Computed properties of FeNbO2Se2 (Cmmm)

This crystal was modelled from AlTaO2Se2 (Cmmm; itself made from VO2 by substitution) by replacing Ta by Nb, then replacing Al by Fe.

How was it computed?
Structure relaxed by PBEsol in the program VASP. Also run on that structure: SCAN (VASP). Relaxed separately: the machine-learned potential CHGNet 0.3.0.

Computing times, on virtual CPUs of a shared server
Method | k-points | One run
PBEsol (VASP) | 7×7×11 | 2.6 min on 2 CPUs
SCAN (VASP) | 7×7×11 | 14 min on 1 CPU
CHGNet 0.3.0 | n/a | under 1 s on 1 CPU
One run is the wall time to compute the 6-atom cell from scratch, at fixed geometry with those k-points, plus any analysis of its bands, orbitals and charges, which differs between methods.

The cell's proportions changed by 24% as it relaxed. A machine-learned potential finds that this structure, once disturbed, distorts and gains at least 40 meV per atom. The density of states is a broadened average over interpolated bands, and can be 20% or more from the value at the Fermi level itself. Bulk FeNbO2Se2 was computed with parallel spins. At its relaxed geometry under PBEsol, the lower of two antiparallel starts ends about 70 meV per magnetic atom lower, so the moment, gap and stability given are not the ground state's.

What does the calculation predict?
Property | Method and value
Formation energy (eV/atom) | PBEsol gives −1.174
Spin moment per atom (μB) | PBEsol gives 0.62, SCAN gives 0.73
Volume per atom (Å³) | PBEsol gives 15.56, CHGNet 0.3.0 gives 16.42
Density of states at E_F (states/eV per atom) | PBEsol gives 0.70, SCAN gives 0.35

It has no band gap in PBEsol, and the states at the Fermi level are mainly Fe d and Se p. Local-orbital PBE in the program CP2K has no result, as it didn't converge within the allowed steps.

What is known of its stability?
At 0 K, CHGNet 0.3.0 finds it unstable, with imaginary vibration at the zone centre (down to 156i cm⁻¹).

Where are the atoms?
data_FeNbO2Se2
_symmetry_space_group_name_H-M 'Cmmm'
_symmetry_Int_Tables_number 65
_cell_length_a 6.831
_cell_length_b 8.961
_cell_length_c 3.05
_cell_angle_alpha 90
_cell_angle_beta 90
_cell_angle_gamma 90
loop_
_atom_site_label
_atom_site_fract_x
_atom_site_fract_y
_atom_site_fract_z
O1 0.3126 0 0
Fe1 0 0 0
Se1 0 0.21 0.5
Nb1 0 0.5 0.5